Relaxed structures: NaBF4

One point defect at a time was put into NaBF4: F vacancy (site 1 of 2); F vacancy (site 2 of 2); Na vacancy. The perfect cell has 36 atoms. Its lattice was held, and the atoms relaxed.

NaBF4 (Cmcm), relaxed in PBEsol (GPAW):
{"group": "Cmcm", "cell": {"a": 6.84, "b": 6.163, "c": 6.853}, "sites": [["B", "4c", 0, 0.1562, 0.25], ["F", "8f", 0, 0.2908, 0.0837], ["F", "8g", 0.167, 0.023, 0.25], ["Na", "4c", 0, 0.3472, 0.75]]}

A neutral F vacancy (site 1 of 2) in NaBF4 (Cmcm), 36-atom cell, spin-polarized, relaxed in PBEsol (GPAW):
35
Lattice="-6.84 0 0 0 0 -6.8527 -3.42 -9.244 0" pbc="T T T"
F -3.42 -4.888 -6.301
F -6.84 -1.785 -6.274
F -6.84 -7.997 -6.201
B -3.42 -4.047 -5.171
F -4.562 -3.226 -5.182
F -2.278 -3.226 -5.182
Na -3.42 -0.948 -5.2
B -6.84 -7.163 -5.064
Na -3.42 -7.126 -5.129
F -7.984 -6.346 -5.059
F -5.696 -6.346 -5.059
Na -6.84 -4.046 -5.112
B -6.84 -0.979 -5.118
F -5.697 -0.159 -5.101
F -1.143 -0.159 -5.101
F -3.42 -4.862 -4.022
F -6.84 -1.831 -3.995
F -3.42 -1.232 -2.905
F -3.42 -7.425 -2.839
F -6.84 -4.369 -2.825
Na -6.84 -8.268 -1.758
F -4.561 -2.9 -1.783
F -2.279 -2.9 -1.783
B -3.42 -2.079 -1.775
F -9.117 -9.092 -1.726
F -4.563 -9.092 -1.726
B -3.42 -8.271 -1.712
F -7.982 -6.023 -1.69
F -5.698 -6.023 -1.69
B -6.84 -5.2 -1.69
Na -3.42 -5.208 -1.737
Na -6.84 -2.13 -1.706
F -3.42 -7.461 -0.561
F -3.42 -1.262 -0.628
F -6.84 -4.373 -0.549

A neutral F vacancy (site 2 of 2) in NaBF4 (Cmcm), 36-atom cell, spin-polarized, relaxed in PBEsol (GPAW):
35
Lattice="-6.84 0 0 0 0 -6.8527 -3.42 -9.244 0" pbc="T T T"
F -6.828 -7.947 -6.279
F -3.408 -4.881 -6.279
F -6.831 -1.8 -6.278
B -6.825 -7.117 -5.14
Na -3.398 -7.123 -5.14
F -7.965 -6.293 -5.14
F -5.68 -6.301 -5.14
B -3.411 -4.052 -5.14
Na -6.828 -4.02 -5.14
F -4.554 -3.234 -5.14
F -2.271 -3.227 -5.14
B -6.833 -0.969 -5.14
Na -3.419 -0.937 -5.14
F -1.137 -0.152 -5.14
F -5.691 -0.148 -5.14
F -6.828 -7.947 -4
F -3.408 -4.881 -4
F -6.831 -1.8 -4.001
F -3.373 -7.491 -2.854
F -6.852 -4.364 -2.852
F -3.492 -1.252 -2.85
F -4.5 -9.153 -1.713
Na -6.856 -8.276 -1.713
B -3.368 -8.316 -1.713
F -7.969 -6.027 -1.713
F -5.684 -6.001 -1.713
B -6.837 -5.192 -1.713
Na -3.404 -5.238 -1.713
F -4.625 -2.911 -1.713
F -2.342 -2.903 -1.713
Na -6.912 -2.135 -1.713
B -3.489 -2.088 -1.713
F -3.373 -7.491 -0.572
F -6.852 -4.364 -0.574
F -3.492 -1.252 -0.576

A neutral Na vacancy in NaBF4 (Cmcm), 36-atom cell, spin-polarized, relaxed in PBEsol (GPAW):
35
Lattice="-6.84 0 0 0 0 -6.8527 -3.42 -9.244 0" pbc="T T T"
F -6.84 -7.891 -6.292
F -3.42 -4.911 -6.282
F -6.84 -1.723 -6.28
B -6.84 -7.105 -5.14
Na -3.42 -7.118 -5.14
F -7.986 -6.273 -5.14
F -5.694 -6.273 -5.14
B -3.42 -4.066 -5.14
Na -6.84 -3.976 -5.14
F -4.579 -3.296 -5.14
F -2.261 -3.296 -5.14
B -6.84 -0.887 -5.14
F -5.704 -0.073 -5.14
F -1.136 -0.073 -5.14
F -6.84 -7.891 -3.987
F -3.42 -4.911 -3.997
F -6.84 -1.723 -3.999
F -3.42 -7.463 -2.851
F -6.84 -4.358 -2.852
F -3.42 -1.343 -2.842
F -9.118 -9.114 -1.713
F -4.562 -9.114 -1.713
Na -6.84 -8.38 -1.713
B -3.42 -8.294 -1.713
F -7.983 -6.008 -1.713
F -5.697 -6.008 -1.713
Na -3.42 -5.254 -1.713
B -6.84 -5.191 -1.713
F -4.564 -2.996 -1.713
F -2.276 -2.996 -1.713
B -3.42 -2.167 -1.713
Na -6.84 -2.127 -1.713
F -3.42 -7.463 -0.576
F -6.84 -4.358 -0.574
F -3.42 -1.343 -0.585
